Relaxed structures: In2Ga2SeTe3

In In2Ga2SeTe3, one In atom in 8 (site 1 of 2) was replaced by Cd or Pb. All runs used one cell of 32 atoms, in which the atoms and the lattice relaxed.

In2Ga2SeTe3 (P3m1), relaxed in r2SCAN+D3(BJ) (VASP):
{"group": "P3m1", "cell": {"a": 4.115, "c": 17.307}, "sites": [["Ga", "1b", "1/3", "2/3", 0.1651], ["Ga", "1c", "2/3", "1/3", 0.8386], ["In", "1b", "1/3", "2/3", 0.3154], ["In", "1c", "2/3", "1/3", 0.6878], ["Se", "1b", "1/3", "2/3", 0.8961], ["Te", "1b", "1/3", "2/3", 0.6024], ["Te", "1c", "2/3", "1/3", 0.0934], ["Te", "1c", "2/3", "1/3", 0.4013]]}

In2Ga2SeTe3 (P3m1), relaxed in rev-vdW-DF2 (VASP):
{"group": "P3m1", "cell": {"a": 4.156, "c": 17.221}, "sites": [["Ga", "1a", 0, 0, 0.1609], ["Ga", "1c", "2/3", "1/3", 0.8353], ["In", "1a", 0, 0, 0.3141], ["In", "1c", "2/3", "1/3", 0.6827], ["Se", "1c", "2/3", "1/3", 0.1022], ["Te", "1a", 0, 0, 0.5955], ["Te", "1a", 0, 0, 0.9084], ["Te", "1c", "2/3", "1/3", 0.4009]]}

Cd substituting for In (site 1 of 2) in In2Ga2SeTe3 (P3m1), 1 in 8, spin-polarized, relaxed in r2SCAN+D3(BJ) (VASP):
{"group": "P3m1", "cell": {"a": 8.243, "c": 17.038}, "sites": [["Cd", "1a", 0, 0, 0.3144], ["Ga", "1a", 0, 0, 0.1644], ["Ga", "1b", "1/3", "2/3", 0.8361], ["Ga", "3d", 0.3334, 0.1667, 0.836], ["Ga", "3d", 0.5027, 0.0053, 0.1601], ["In", "1b", "1/3", "2/3", 0.6832], ["In", "3d", 0.3335, 0.1668, 0.6831], ["In", "3d", 0.5031, 0.0062, 0.3141], ["Se", "1b", "1/3", "2/3", 0.1043], ["Se", "3d", 0.3366, 0.1683, 0.1002], ["Te", "1a", 0, 0, 0.5968], ["Te", "1a", 0, 0, 0.9082], ["Te", "1b", "1/3", "2/3", 0.3959], ["Te", "3d", 0, 0.5, 0.9083], ["Te", "3d", 0.0001, 0.5001, 0.5966], ["Te", "3d", 0.3332, 0.1666, 0.4004]]}

Cd substituting for In (site 1 of 2) in In2Ga2SeTe3 (P3m1), 1 in 8, spin-polarized, relaxed in rev-vdW-DF2 (VASP):
{"group": "P3m1", "cell": {"a": 8.311, "c": 17.004}, "sites": [["Cd", "1a", 0, 0, 0.3168], ["Ga", "1a", 0, 0, 0.1649], ["Ga", "1b", "1/3", "2/3", 0.8364], ["Ga", "3d", 0.3335, 0.1668, 0.8364], ["Ga", "3d", 0.5028, 0.0057, 0.1597], ["In", "1b", "1/3", "2/3", 0.6817], ["In", "3d", 0.3336, 0.1668, 0.6817], ["In", "3d", 0.5031, 0.0063, 0.3155], ["Se", "1b", "1/3", "2/3", 0.1023], ["Se", "3d", 0.3368, 0.1684, 0.0983], ["Te", "1a", 0, 0, 0.5939], ["Te", "1a", 0, 0, 0.91], ["Te", "1b", "1/3", "2/3", 0.3986], ["Te", "3d", 0.0001, 0.5, 0.9102], ["Te", "3d", 0.0001, 0.5, 0.5937], ["Te", "3d", 0.3332, 0.1666, 0.403]]}

Pb substituting for In (site 1 of 2) in In2Ga2SeTe3 (P3m1), 1 in 8, spin-polarized, relaxed in r2SCAN+D3(BJ) (VASP):
{"group": "P3m1", "cell": {"a": 8.293, "c": 17.211}, "sites": [["Ga", "1a", 0, 0, 0.0824], ["Ga", "1b", "1/3", "2/3", 0.8375], ["Ga", "3d", 0.0026, 0.5013, 0.1663], ["Ga", "3d", 0.3416, 0.1708, 0.8387], ["In", "1b", "1/3", "2/3", 0.6863], ["In", "3d", 0.0015, 0.5007, 0.3183], ["In", "3d", 0.3348, 0.1674, 0.6873], ["Pb", "1a", 0, 0, 0.288], ["Se", "1b", "1/3", "2/3", 0.106], ["Se", "3d", 0.3532, 0.1766, 0.107], ["Te", "1a", 0, 0, 0.6037], ["Te", "1a", 0, 0, 0.9068], ["Te", "1b", "1/3", "2/3", 0.4046], ["Te", "3d", 0.002, 0.501, 0.9113], ["Te", "3d", 0.3225, 0.1612, 0.3977], ["Te", "3d", 0.5003, 0.0006, 0.6016]]}

Pb substituting for In (site 1 of 2) in In2Ga2SeTe3 (P3m1), 1 in 8, spin-polarized, relaxed in rev-vdW-DF2 (VASP):
{"group": "P3m1", "cell": {"a": 8.356, "c": 17.05}, "sites": [["Ga", "1a", 0, 0, 0.0805], ["Ga", "1b", "1/3", "2/3", 0.838], ["Ga", "3d", 0.0112, 0.5056, 0.165], ["Ga", "3d", 0.3444, 0.1722, 0.8413], ["In", "1b", "1/3", "2/3", 0.6841], ["In", "3d", 0.0015, 0.5008, 0.3207], ["In", "3d", 0.3328, 0.1664, 0.6864], ["Pb", "1a", 0, 0, 0.2865], ["Se", "1b", "1/3", "2/3", 0.0988], ["Se", "3d", 0.347, 0.1735, 0.1029], ["Te", "1a", 0, 0, 0.5991], ["Te", "1a", 0, 0, 0.9109], ["Te", "1b", "1/3", "2/3", 0.4093], ["Te", "3d", 0.0048, 0.5024, 0.9159], ["Te", "3d", 0.3182, 0.1591, 0.4004], ["Te", "3d", 0.5008, 0.0017, 0.5983]]}
